Relaxed structures: Li2SbNbO6

Films of Li2SbNbO6 with (010) faces were cut to different thicknesses. Each has the bulk's composition, and bare surfaces. Indices refer to the conventional cell of the ordered crystal (Amm2). The in-plane lattice was held at the bulk's, and all atoms relaxed.

The (010) surface of Li2SbNbO6 (Amm2), 6.6 Å film, relaxed in PBEsol (Quantum ESPRESSO):
20
Lattice="7.5535 0 0 0 5.6528 0 0 0 18.8443" pbc="T T F"
O 3.846 1.45 6.366
O 3.846 4.203 6.366
Nb 4.443 0 7.452
O 6.25 0 7.565
O 1.245 2.826 7.579
Sb 3.127 2.826 7.612
Li 0.023 1.409 8.11
Li 0.023 4.244 8.11
O 3.706 1.364 8.846
O 3.706 4.289 8.846
O 7.483 1.364 9.998
O 7.483 4.289 9.998
Li 3.8 1.409 10.734
Li 3.8 4.244 10.734
Sb 6.903 2.826 11.232
O 2.474 0 11.279
O 5.022 2.826 11.265
Nb 0.666 0 11.392
O 0.069 1.45 12.479
O 0.069 4.203 12.479

The (010) surface of Li2SbNbO6 (Amm2), 10.0 Å film, relaxed in PBEsol (Quantum ESPRESSO):
30
Lattice="7.5535 0 0 0 5.6528 0 0 0 22.1671" pbc="T T F"
O 3.873 1.45 6.48
O 3.873 4.203 6.48
O 1.28 2.826 7.536
Nb 4.445 0 7.57
O 6.267 0 7.593
Sb 3.156 2.826 7.738
Li 0.037 1.424 7.915
Li 0.037 4.229 7.915
O 3.694 1.354 8.97
O 3.694 4.299 8.97
O 7.532 1.413 9.829
O 7.532 4.239 9.829
Nb 0.605 0 11.084
O 2.362 0 11.084
Li 3.77 1.408 11.084
O 5.057 2.826 11.084
Sb 6.897 2.826 11.084
Li 3.77 4.245 11.084
O 7.532 1.413 12.338
O 7.532 4.239 12.338
O 3.694 1.354 13.197
O 3.694 4.299 13.197
Li 0.037 1.424 14.252
Li 0.037 4.229 14.252
Sb 3.156 2.826 14.43
Nb 4.445 0 14.597
O 6.267 0 14.574
O 1.28 2.826 14.631
O 3.873 1.45 15.687
O 3.873 4.203 15.687

The (010) surface of Li2SbNbO6 (Amm2), 13.3 Å film, relaxed in PBEsol (Quantum ESPRESSO):
40
Lattice="7.5535 0 0 0 5.6528 0 0 0 25.4899" pbc="T T F"
O 3.851 1.451 6.398
O 3.851 4.202 6.398
Nb 4.418 0 7.492
O 1.24 2.826 7.486
O 6.235 0 7.575
Sb 3.117 2.826 7.644
Li 0.023 1.415 7.958
Li 0.023 4.238 7.958
O 3.653 1.356 8.882
O 3.653 4.297 8.882
O 0.026 1.394 9.862
O 0.026 4.258 9.862
Li 3.801 1.424 10.861
Li 3.801 4.229 10.861
O 5.106 2.826 10.983
O 2.42 0 11.123
Sb 6.951 2.826 11.103
Nb 0.649 0 11.174
O 0.015 1.422 12.378
O 0.015 4.231 12.378
O 3.791 1.422 13.112
O 3.791 4.231 13.112
Nb 4.426 0 14.316
O 6.197 0 14.367
Sb 3.175 2.826 14.387
O 1.329 2.826 14.506
Li 0.024 1.424 14.629
Li 0.024 4.229 14.629
O 3.803 1.394 15.628
O 3.803 4.258 15.628
O 7.43 1.356 16.608
O 7.43 4.297 16.608
Li 3.799 1.415 17.532
Li 3.799 4.238 17.532
Sb 6.894 2.826 17.846
O 2.458 0 17.914
Nb 0.642 0 17.998
O 5.016 2.826 18.004
O 0.074 1.451 19.092
O 0.074 4.202 19.092
